Relaxed structures: SnSb2Se2Te2

In SnSb2Se2Te2, one Sn atom in 4 was replaced by Ga, Ge or Bi. All runs used one cell of 28 atoms, in which the atoms and the lattice relaxed.

SnSb2Se2Te2 (R-3m), relaxed in r2SCAN (VASP):
{"group": "R-3m", "cell": {"a": 4.258, "c": 38.301}, "sites": [["Sb", "6c", 0, 0, 0.1396], ["Se", "6c", 0, 0, 0.2914], ["Sn", "3a", 0, 0, 0], ["Te", "6c", 0, 0, 0.4283]]}

SnSb2Se2Te2 (R-3m), relaxed in PBEsol (VASP):
{"group": "R-3m", "cell": {"a": 4.207, "c": 38.007}, "sites": [["Sb", "6c", 0, 0, 0.1391], ["Se", "6c", 0, 0, 0.2907], ["Sn", "3a", 0, 0, 0], ["Te", "6c", 0, 0, 0.4271]]}

SnSb2Se2Te2 (R-3m), relaxed in LDA (CP2K):
{"group": "R-3m", "cell": {"a": 4.198, "c": 37.706}, "sites": [["Sb", "6c", 0, 0, 0.1394], ["Se", "6c", 0, 0, 0.2913], ["Sn", "3a", 0, 0, 0], ["Te", "6c", 0, 0, 0.4271]]}

Ga substituting for Sn in SnSb2Se2Te2 (R-3m), 1 in 4, relaxed in r2SCAN (VASP):
{"group": "R-3m", "cell": {"a": 8.496, "c": 38.036}, "sites": [["Ga", "3a", 0, 0, 0], ["Sb", "6c", 0, 0, 0.1381], ["Sb", "18h", 0.0056, 0.5028, 0.8595], ["Se", "6c", 0, 0, 0.2917], ["Se", "18h", 0.0257, 0.5128, 0.7059], ["Sn", "9e", 0, 0.5, 0], ["Te", "6c", 0, 0, 0.432], ["Te", "18h", 0.0009, 0.5004, 0.5731]]}

Ga substituting for Sn in SnSb2Se2Te2 (R-3m), 1 in 4, relaxed in PBEsol (VASP):
{"group": "R-3m", "cell": {"a": 8.332, "c": 38.118}, "sites": [["Ga", "3a", 0, 0, 0], ["Sb", "6c", 0, 0, 0.1398], ["Sb", "18h", 0.0026, 0.5013, 0.1382], ["Se", "6c", 0, 0, 0.2908], ["Se", "18h", 0.0133, 0.5067, 0.7073], ["Sn", "9e", 0, 0.5, 0], ["Te", "6c", 0, 0, 0.4244], ["Te", "18h", 0.0023, 0.5011, 0.5736]]}

Ga substituting for Sn in SnSb2Se2Te2 (R-3m), 1 in 4, relaxed in LDA (CP2K):
{"group": "R-3m", "cell": {"a": 8.321, "c": 37.814}, "sites": [["Ga", "3a", 0, 0, 0], ["Sb", "6c", 0, 0, 0.1399], ["Sb", "18h", 0.0024, 0.5012, 0.1384], ["Se", "6c", 0, 0, 0.2914], ["Se", "18h", 0.0124, 0.5062, 0.707], ["Sn", "9e", 0, 0.5, 0], ["Te", "6c", 0, 0, 0.4245], ["Te", "18h", 0.0021, 0.501, 0.5736]]}

Ge substituting for Sn in SnSb2Se2Te2 (R-3m), 1 in 4, relaxed in r2SCAN (VASP):
{"group": "R-3m", "cell": {"a": 8.473, "c": 38.286}, "sites": [["Ge", "3a", 0, 0, 0], ["Sb", "6c", 0, 0, 0.1382], ["Sb", "18h", 0.002, 0.501, 0.8608], ["Se", "6c", 0, 0, 0.2917], ["Se", "18h", 0.0075, 0.5038, 0.7076], ["Sn", "9e", 0, 0.5, 0], ["Te", "6c", 0, 0, 0.4291], ["Te", "18h", 0.0015, 0.5007, 0.5732]]}

Ge substituting for Sn in SnSb2Se2Te2 (R-3m), 1 in 4, relaxed in PBEsol (VASP):
{"group": "R-3m", "cell": {"a": 8.367, "c": 37.994}, "sites": [["Ge", "3a", 0, 0, 0], ["Sb", "6c", 0, 0, 0.1385], ["Sb", "18h", 0.001, 0.5005, 0.8613], ["Se", "6c", 0, 0, 0.291], ["Se", "18h", 0.0093, 0.5047, 0.708], ["Sn", "9e", 0, 0.5, 0], ["Te", "6c", 0, 0, 0.4269], ["Te", "18h", 0.0015, 0.5007, 0.5741]]}

Ge substituting for Sn in SnSb2Se2Te2 (R-3m), 1 in 4, relaxed in LDA (CP2K):
{"group": "R-3m", "cell": {"a": 8.348, "c": 37.728}, "sites": [["Ge", "3a", 0, 0, 0], ["Sb", "6c", 0, 0, 0.1389], ["Sb", "18h", 0.0005, 0.5002, 0.8611], ["Se", "6c", 0, 0, 0.2916], ["Se", "18h", 0.0084, 0.5042, 0.7075], ["Sn", "9e", 0, 0.5, 0], ["Te", "6c", 0, 0, 0.4267], ["Te", "18h", 0.0014, 0.5007, 0.5739]]}

Bi substituting for Sn in SnSb2Se2Te2 (R-3m), 1 in 4, relaxed in r2SCAN (VASP):
{"group": "R-3m", "cell": {"a": 8.568, "c": 38.223}, "sites": [["Bi", "3a", 0, 0, 0], ["Sb", "6c", 0, 0, 0.1377], ["Sb", "18h", 0.0053, 0.5026, 0.8589], ["Se", "6c", 0, 0, 0.2915], ["Se", "18h", 0.0033, 0.5016, 0.2913], ["Sn", "9e", 0, 0.5, 0], ["Te", "6c", 0, 0, 0.4338], ["Te", "18h", 0.0015, 0.5008, 0.4281]]}

Bi substituting for Sn in SnSb2Se2Te2 (R-3m), 1 in 4, relaxed in PBEsol (VASP):
{"group": "R-3m", "cell": {"a": 8.485, "c": 37.634}, "sites": [["Bi", "3a", 0, 0, 0], ["Sb", "6c", 0, 0, 0.1384], ["Sb", "18h", 0.0045, 0.5022, 0.8595], ["Se", "6c", 0, 0, 0.2907], ["Se", "18h", 0.003, 0.5015, 0.2903], ["Sn", "9e", 0, 0.5, 0], ["Te", "6c", 0, 0, 0.4309], ["Te", "18h", 0.0015, 0.5007, 0.4272]]}

Bi substituting for Sn in SnSb2Se2Te2 (R-3m), 1 in 4, relaxed in LDA (CP2K):
{"group": "R-3m", "cell": {"a": 8.457, "c": 37.447}, "sites": [["Bi", "3a", 0, 0, 0], ["Sb", "6c", 0, 0, 0.1388], ["Sb", "18h", 0.0039, 0.502, 0.8594], ["Se", "6c", 0, 0, 0.2912], ["Se", "18h", 0.0045, 0.5022, 0.2908], ["Sn", "9e", 0, 0.5, 0], ["Te", "6c", 0, 0, 0.4304], ["Te", "18h", 0.0016, 0.5008, 0.4272]]}
